Relaxed structures: Hf2TiVO8

One point defect at a time was put into Hf2TiVO8: O vacancy (site 6 of 8); Hf vacancy (site 2 of 2); V-on-Hf antisite (site 2 of 2). The perfect cell has 24 atoms. Its lattice was held, and the atoms relaxed.

A neutral O vacancy (site 6 of 8) in Hf2TiVO8 (Pm), 24-atom cell, spin-polarized, relaxed in PBE (VASP):
23
Lattice="-6.2222 -3.8808 0.1048 6.2222 -3.8808 -0.1048 -0.1585 3.8808 9.235" pbc="T T T"
O 3.02 -3.881 0.632
O -3.066 -3.881 0.739
Ti 3.073 -1.961 1.078
Ti -3.15 -1.92 1.183
O 1.574 -5.834 2.111
O 4.599 -2.004 2.109
O 1.574 -1.928 2.111
O -1.623 -1.877 2.214
Hf 0.003 -5.842 3.279
Hf 0.003 -1.919 3.279
O 0.056 -3.881 3.901
O 0.195 0 3.942
O -0.155 -1.911 5.457
O -0.155 1.911 5.457
Hf -0.166 -3.881 6.015
Hf -0.012 0 6.106
O 4.267 0 6.803
O -4.795 0 7.201
O -1.576 0 7.265
V 2.935 0 7.938
V -3.207 0 8.086
O 2.858 -1.902 8.347
O -3.365 -1.979 8.452

A neutral Hf vacancy (site 2 of 2) in Hf2TiVO8 (Pm), 24-atom cell, spin-polarized, relaxed in PBE (VASP):
23
Lattice="-6.2222 -3.8808 0.1048 6.2222 -3.8808 -0.1048 -0.1585 3.8808 9.235" pbc="T T T"
O 3.219 -3.828 0.539
O -2.985 -3.897 0.642
Ti 2.901 -1.922 1.118
Ti -3.149 -1.924 1.23
O 1.196 -1.916 1.657
O 1.522 -5.814 1.78
O -1.841 -1.921 2.509
O 3.779 -1.935 2.617
Hf -0.021 -1.911 3.225
O 0.546 -3.578 4.102
O 0.538 -0.237 4.092
O -0.651 -1.909 5.505
O -0.384 1.976 5.767
Hf -0.056 0.073 5.95
Hf -0.052 -3.884 5.961
O 1.588 -0.081 7.046
O 4.484 0.107 7.095
O -1.73 -0.082 7.195
O -4.63 0.151 7.163
V 3.063 -0.215 7.962
V -3.182 -0.233 8.059
O -3.335 -1.921 8.31
O 3.119 -1.909 8.281

A neutral V-on-Hf antisite (site 2 of 2) in Hf2TiVO8 (Pm), 24-atom cell, spin-polarized, relaxed in PBE (VASP):
24
Lattice="-6.2222 -3.8808 0.1048 6.2222 -3.8808 -0.1048 -0.1585 3.8808 9.235" pbc="T T T"
O 3.192 -3.871 0.683
O -3.03 -3.89 0.788
Ti 3.162 -1.94 1.106
Ti -3.211 -1.94 1.3
O 1.651 -1.94 2.069
O 1.512 -5.821 2.229
O -1.421 -5.821 2.324
O -1.648 -1.94 2.274
Hf 0.033 -1.94 3.231
V -0.016 -5.821 3.299
O 0.215 -3.917 3.833
O 0.215 0.037 3.833
O -0.34 -1.94 5.338
O -0.396 1.94 5.272
Hf -0.163 -3.897 5.933
Hf -0.163 0.016 5.933
O 1.436 0.031 6.995
O 4.44 -0.045 7.049
O -4.786 -0.031 7.1
O -1.782 0.045 7.154
V 2.975 -0.02 7.993
V -3.247 0.02 8.098
O -3.323 -1.94 8.529
O 2.793 -1.94 8.458
